Relaxed structures: MgZn3O4

The amount of Sn in MgZn3O4 was varied, by putting it in place of one Zn atom (site 1 of 6) in cells of 64 and 16 atoms. In each cell the atoms and the lattice relaxed.

Sn substituting for Zn (site 1 of 6) in MgZn3O4 (P3m1), 4.17% Sn, relaxed in PBEsol (VASP):
{"group": "P3m1", "cell": {"a": 6.52, "c": 20.921}, "sites": [["Mg", "1a", 0, 0, 0.2541], ["Mg", "1c", "2/3", "1/3", 0.3762], ["Mg", "3d", 0.0001, 0.5, 0.253], ["Mg", "3d", 0.1671, 0.3342, 0.3765], ["O", "1a", 0, 0, 0.1593], ["O", "1a", 0, 0, 0.402], ["O", "1a", 0, 0, 0.6531], ["O", "1a", 0, 0, 0.9058], ["O", "1c", "2/3", "1/3", 0.0329], ["O", "1c", "2/3", "1/3", 0.2815], ["O", "1c", "2/3", "1/3", 0.5284], ["O", "1c", "2/3", "1/3", 0.761], ["O", "3d", 0.0051, 0.5025, 0.6497], ["O", "3d", 0.0145, 0.5072, 0.9106], ["O", "3d", 0.165, 0.3299, 0.0339], ["O", "3d", 0.1661, 0.3321, 0.526], ["O", "3d", 0.1671, 0.3341, 0.2818], ["O", "3d", 0.1675, 0.3349, 0.7792], ["O", "3d", 0.5, 0, 0.158], ["O", "3d", 0.5003, 0.0006, 0.4032], ["Sn", "1c", "2/3", "1/3", 0.8694], ["Zn", "1a", 0, 0, 0.0018], ["Zn", "1a", 0, 0, 0.4965], ["Zn", "1a", 0, 0, 0.7484], ["Zn", "1c", "2/3", "1/3", 0.1284], ["Zn", "1c", "2/3", "1/3", 0.6245], ["Zn", "3d", 0.0032, 0.5016, 0.0063], ["Zn", "3d", 0.0096, 0.5048, 0.7442], ["Zn", "3d", 0.1653, 0.3307, 0.6207], ["Zn", "3d", 0.1657, 0.3315, 0.1289], ["Zn", "3d", 0.1662, 0.3323, 0.8746], ["Zn", "3d", 0.5009, 0.0019, 0.498]]}

Sn substituting for Zn (site 1 of 6) in MgZn3O4 (P3m1), 16.7% Sn, relaxed in PBEsol (VASP):
16
Lattice="1.6358 -2.8333 0 -3.2716 0 0 0 0 -21.6133" pbc="T T T"
O 0 -1.889 -20.049
Sn 0 0 -18.81
O 0 0 -16.349
Zn 0 -1.889 -15.794
O 0 -1.889 -13.796
Zn 0 0 -13.231
O 0 0 -11.226
Zn 0 -1.889 -10.653
O 0 -1.889 -8.659
Mg 0 0 -8.138
O 0 0 -6.148
Mg 0 -1.889 -5.586
O 0 -1.889 -3.589
Zn 0 0 -3.004
O 0 0 -1.001
Zn 0 -1.889 -0.434
